Crystal record: PbZn3SeTe3 (Amm2)

This crystal was modelled from HgZn3SeTe3 (Amm2; itself made from ZnTe by substitution) by replacing Hg by Pb.

VASP relaxed the cell in r2SCAN, with PBE PAW potentials (Zn, Se, Te, Pb_d), a 450 eV cutoff, Gaussian smearing of 0.1 eV. That geometry also served for the hybrid HSE06 (VASP). A copy was also relaxed with PBEsol (VASP).

Computing times, on virtual CPUs of a shared Intel Xeon server
Method | k-points | One run
r2SCAN (VASP) | 8×5×5 | not given
r2SCAN (GPAW) | 8×5×5 | 4.5 min on 8 CPUs
PBEsol (VASP) | 8×5×5 | not given
B1WC (VASP) | 5×3×3 | not given
HSE06 (VASP) | 5×3×3 | not given
One run is the wall time to compute the 8-atom cell from scratch, at fixed geometry with those k-points, plus any analysis of its bands, orbitals and charges, which differs between methods.

An atom moved by 1.2 Å as the cell relaxed, so its bonds may not be those that it was built with. The cell's proportions changed by 36% as it relaxed. A machine-learned potential finds that this structure, once disturbed, distorts and gains at least 38 meV per atom. Spin-orbit coupling is left out of the properties listed below, though the crystal holds Pb and Te.

The crystal is orthorhombic (Amm2). Its primitive cell in POSCAR format:
PbZn3SeTe3
1.0
4.2535 0 0
0 5.2996 5.4297
0 -5.2996 5.4297
Zn Se Te Pb
3 1 3 1
Direct
0 0.8381 0.1834
0.5 0.2978 0.2978
0 0.1834 0.8381
0 0.4157 0.4157
0.5 0.9422 0.3441
0 0.8423 0.8423
0.5 0.3441 0.9422
0.5 0.6365 0.6365

Property | Method and value
Band gap (eV) | r2SCAN gives 1.34, HSE06 gives 1.67, PBEsol gives 0.72
Formation energy (eV/atom) | r2SCAN gives −0.436, PBEsol gives −0.271
Volume per atom (Å³) | r2SCAN gives 30.60, PBEsol gives 29.30
Harmonic-mean electron mass (m_e) | r2SCAN gives 0.230

In r2SCAN the gap is indirect; the valence edge is mainly Te p and Se p. TM in the program VASP has no result, as its relaxation didn't settle in 14 steps.

At 0 K, PBEsol finds it unstable, with imaginary vibration at the zone centre (down to 84i cm⁻¹).